Relaxed structures: Ag10SbPS8

One point defect at a time was put into Ag10SbPS8: Ag vacancy (site 3 of 6); Cu interstitial. The perfect cell has 40 atoms. Its lattice was held, and the atoms relaxed.

A neutral Ag vacancy (site 3 of 6) in Ag10SbPS8 (Cm), 40-atom cell, relaxed in r2SCAN:
39
Lattice="7.6627 0 0 -3.8314 -6.0415 -8.8477 3.8314 6.1675 -8.9337" pbc="T T T"
S 3.843 0.381 -16.006
Ag 6.36 0.822 -15.355
Ag 1.662 0.835 -14.78
Ag 5.054 -1.088 -13.441
S 7.551 -0.061 -13.247
Ag 2.164 -1.411 -13.068
P 3.793 2.123 -12.127
Ag 7.732 2.08 -12.007
S 3.793 0.039 -11.575
S 1.762 -3.33 -11.298
S 5.479 2.808 -10.951
S -1.534 -3.23 -10.88
Ag 6.3 -0.43 -10.862
S 2.187 2.85 -10.895
Ag 1.141 -1.456 -9.915
S 3.814 -5.572 -8.765
Ag -1.214 -4.473 -8.754
S 7.592 0.301 -8.76
Ag 2.29 1.352 -8.841
Ag 5.14 1.534 -8.794
Sb 7.645 4.108 -7.962
Sb 3.719 -2.092 -7.827
Ag 3.952 4.506 -7.562
Ag -0.025 -1.719 -7.273
S 3.776 0.279 -7.061
S 5.882 3.304 -6.474
S 9.501 3.432 -6.5
S 2.003 -2.807 -6.275
S 5.555 -2.78 -6.347
Ag 6.315 0.776 -6.152
Ag 1.567 1.048 -5.736
Ag 5.241 -1.354 -4.308
S 0.022 -0.33 -4.332
Ag 2.423 -1.46 -4.224
P 3.783 1.944 -3.303
Ag 7.919 1.613 -2.836
S 3.833 -0.127 -2.556
Ag 6.181 -0.687 -1.553
Ag 1.454 -0.913 -1.355

A neutral Ag vacancy (site 3 of 6) in Ag10SbPS8 (Cm), 40-atom cell, relaxed in PBEsol:
39
Lattice="7.5516 0 0 -3.7758 -5.9355 -8.5576 3.7758 6.1048 -8.6719" pbc="T T T"
S 3.779 0.414 -15.461
Ag 6.252 0.836 -14.852
Ag 1.603 0.897 -14.275
Ag 4.954 -1.06 -13.037
S -0.127 -0.096 -12.799
Ag 2.133 -1.376 -12.644
P 3.721 2.131 -11.815
Ag 7.58 2.08 -11.675
S 3.727 0.059 -11.197
S 1.77 -3.257 -10.921
S 2.109 2.844 -10.568
S 5.399 2.83 -10.625
S -1.534 -3.134 -10.503
Ag 6.156 -0.443 -10.468
Ag 1.227 -1.301 -9.655
S 3.738 -5.419 -8.465
S 7.474 0.359 -8.479
Ag 2.243 1.405 -8.519
Ag 5.046 1.576 -8.512
Ag -1.185 -4.328 -8.406
Sb 7.512 4.066 -7.813
Sb 3.631 -2.066 -7.684
Ag 3.915 4.463 -7.374
Ag -0.018 -1.708 -7.107
S 3.727 0.276 -6.823
S 5.785 3.243 -6.281
S 9.388 3.384 -6.347
S 5.484 -2.743 -6.182
S 1.948 -2.784 -6.084
Ag 6.262 0.747 -5.999
Ag 1.587 1.07 -5.49
Ag 5.163 -1.318 -4.194
S 0.031 -0.359 -4.187
Ag 2.398 -1.452 -4.079
P 3.723 1.932 -3.236
Ag 7.807 1.584 -2.741
S 3.794 -0.122 -2.45
Ag 6.134 -0.743 -1.492
Ag 1.507 -0.842 -1.268

A neutral Cu interstitial in Ag10SbPS8 (Cm), 40-atom cell, spin-polarized, relaxed in r2SCAN:
41
Lattice="7.6627 0 0 -3.8314 -6.0415 -8.8477 3.8314 6.1675 -8.9337" pbc="T T T"
S 3.831 0.36 -15.938
Ag 1.49 0.859 -14.796
Ag 6.172 0.859 -14.796
Ag 2.422 -1.446 -13.221
Ag 5.24 -1.446 -13.221
S 0 -0.26 -13.102
P 3.831 2.017 -12.193
Ag 7.663 2.014 -12.059
S 3.831 -0.063 -11.541
S 2.195 2.764 -11.021
S 5.468 2.764 -11.021
S -1.645 -3.27 -10.92
S 1.645 -3.27 -10.92
Ag 1.472 -0.653 -10.499
Ag 6.191 -0.653 -10.499
Ag 5.395 5.195 -10.159
Ag 9.93 5.195 -10.159
Ag 2.37 1.588 -8.75
Ag 5.293 1.588 -8.75
Ag -1.43 -4.472 -8.696
Ag 1.43 -4.472 -8.696
S 7.663 0.366 -8.744
S 3.831 -5.678 -8.637
Sb 7.663 4.248 -8.231
Sb 3.831 -2.053 -7.852
Ag 3.831 4.503 -7.32
Ag 0 -1.566 -7.238
S 3.831 0.285 -7.062
S 2.042 -2.792 -6.373
S 5.621 -2.792 -6.373
S 5.881 3.214 -6.424
S 9.444 3.214 -6.424
Ag 1.488 0.746 -5.81
Ag 6.175 0.746 -5.81
Cu 3.831 2.626 -5.323
Ag 2.376 -1.535 -4.187
Ag 5.286 -1.535 -4.187
S 0 -0.343 -4.111
P 3.831 2.002 -3.175
Ag 7.663 1.877 -3.014
S 3.831 -0.068 -2.621

A neutral Cu interstitial in Ag10SbPS8 (Cm), 40-atom cell, spin-polarized, relaxed in PBEsol:
41
Lattice="7.5516 0 0 -3.7758 -5.9355 -8.5576 3.7758 6.1048 -8.6719" pbc="T T T"
S 3.776 0.376 -15.406
Ag 1.464 0.904 -14.28
Ag 6.087 0.904 -14.28
Ag 2.384 -1.417 -12.8
Ag 5.167 -1.417 -12.8
S 0 -0.279 -12.627
P 3.776 2.007 -11.888
Ag 7.552 2.078 -11.833
S 3.776 -0.046 -11.161
S 2.14 2.76 -10.7
S 5.411 2.76 -10.7
S -1.652 -3.188 -10.547
S 1.652 -3.188 -10.547
Ag 1.467 -0.668 -10.105
Ag 6.085 -0.668 -10.105
Ag 5.313 5.141 -9.854
Ag 9.79 5.141 -9.854
Ag 2.345 1.586 -8.494
Ag 5.206 1.586 -8.494
Ag -1.409 -4.394 -8.381
Ag 1.409 -4.394 -8.381
S 7.552 0.42 -8.43
S 3.776 -5.545 -8.342
Sb 7.552 4.186 -8.065
Sb 3.776 -2.017 -7.7
Ag 3.776 4.475 -7.11
Ag 0 -1.51 -6.974
S 3.776 0.311 -6.817
S 5.801 3.186 -6.284
S 9.302 3.186 -6.284
S 1.999 -2.751 -6.175
S 5.552 -2.751 -6.175
Ag 1.46 0.765 -5.59
Ag 6.091 0.765 -5.59
Cu 3.776 2.529 -5.254
Ag 2.349 -1.499 -4.043
Ag 5.202 -1.499 -4.043
S 0 -0.337 -3.886
P 3.776 1.983 -3.104
Ag 7.552 2.022 -3.136
S 3.776 -0.077 -2.485
